Relaxed structures: HfSnGe2O8

In HfSnGe2O8, every Sn atom was replaced by Si, Ti or Pb. Each began in the structure of HfSnGe2O8, and the atoms and the lattice relaxed within its symmetry.

HfSnGe2O8 (Cmm2), relaxed in r2SCAN:
{"group": "Cmm2", "cell": {"a": 6.487, "b": 6.533, "c": 6.112}, "sites": [["Ge", "2a", 0, 0, 0.4929], ["Ge", "2b", 0, 0.5, 0.258], ["Hf", "2a", 0, 0, 0.0074], ["O", "4d", 0.1868, 0, 0.7302], ["O", "4d", 0.2022, 0, 0.2661], ["O", "4e", 0, 0.2984, 0.4844], ["O", "4e", 0, 0.3146, 0.0187], ["Sn", "2b", 0, 0.5, 0.743]]}

HfSiGe2O8 (Cmm2), relaxed in r2SCAN:
{"group": "Cmm2", "cell": {"a": 6.239, "b": 6.39, "c": 5.855}, "sites": [["Ge", "2a", 0, 0, 0.5048], ["Ge", "2b", 0, 0.5, 0.2579], ["Hf", "2a", 0, 0, 0.9954], ["O", "4d", 0.2014, 0, 0.269], ["O", "4d", 0.2123, 0, 0.7334], ["O", "4e", 0, 0.3082, 0.511], ["O", "4e", 0, 0.3221, 0.9865], ["Si", "2b", 0, 0.5, 0.7421]]}

HfTiGe2O8 (Cmm2), relaxed in r2SCAN:
{"group": "Cmm2", "cell": {"a": 6.393, "b": 6.484, "c": 6.015}, "sites": [["Ge", "2a", 0, 0, 0.4962], ["Ge", "2b", 0, 0.5, 0.2583], ["Hf", "2a", 0, 0, 0.0006], ["O", "4d", 0.1958, 0, 0.728], ["O", "4d", 0.2025, 0, 0.2671], ["O", "4e", 0, 0.3015, 0.4966], ["O", "4e", 0, 0.3175, 0.0106], ["Ti", "2b", 0, 0.5, 0.7405]]}

HfTiGe2O8 (Cmm2), relaxed in PBEsol:
{"group": "Cmm2", "cell": {"a": 6.403, "b": 6.488, "c": 6.021}, "sites": [["Ge", "2a", 0, 0, 0.4966], ["Ge", "2b", 0, 0.5, 0.2581], ["Hf", "2a", 0, 0, 0.9998], ["O", "4d", 0.1963, 0, 0.729], ["O", "4d", 0.2021, 0, 0.2658], ["O", "4e", 0, 0.3018, 0.4982], ["O", "4e", 0, 0.3174, 0.0093], ["Ti", "2b", 0, 0.5, 0.7411]]}

HfPbGe2O8 (Cmm2), relaxed in PBEsol:
{"group": "Cmm2", "cell": {"a": 6.584, "b": 6.593, "c": 6.236}, "sites": [["Ge", "2a", 0, 0, 0.5121], ["Ge", "2b", 0, 0.5, 0.7419], ["Hf", "2a", 0, 0, 0.989], ["O", "4d", 0.1889, 0.5, 0.9697], ["O", "4d", 0.2045, 0.5, 0.5251], ["O", "4e", 0, 0.1772, 0.2694], ["O", "4e", 0, 0.2014, 0.7364], ["Pb", "2b", 0, 0.5, 0.2559]]}

HfTiGe2O8 (Cmm2), held on the lattice of HfSnGe2O8, relaxed in r2SCAN:
{"group": "Cmm2", "cell": {"a": 6.487, "b": 6.533, "c": 6.112}, "sites": [["Ge", "2a", 0, 0, 0.4971], ["Ge", "2b", 0, 0.5, 0.2565], ["Hf", "2a", 0, 0, 0.0014], ["O", "4d", 0.1946, 0, 0.7289], ["O", "4d", 0.2009, 0, 0.2672], ["O", "4e", 0, 0.3036, 0.4965], ["O", "4e", 0, 0.3179, 0.0107], ["Ti", "2b", 0, 0.5, 0.7383]]}

HfTiGe2O8 (Cmm2), held on the lattice of HfSnGe2O8, relaxed in PBEsol:
{"group": "Cmm2", "cell": {"a": 6.502, "b": 6.546, "c": 6.127}, "sites": [["Ge", "2a", 0, 0, 0.4977], ["Ge", "2b", 0, 0.5, 0.2559], ["Hf", "2a", 0, 0, 0.0007], ["O", "4d", 0.1949, 0, 0.7302], ["O", "4d", 0.2003, 0, 0.2659], ["O", "4e", 0, 0.3042, 0.4982], ["O", "4e", 0, 0.3178, 0.0092], ["Ti", "2b", 0, 0.5, 0.7387]]}
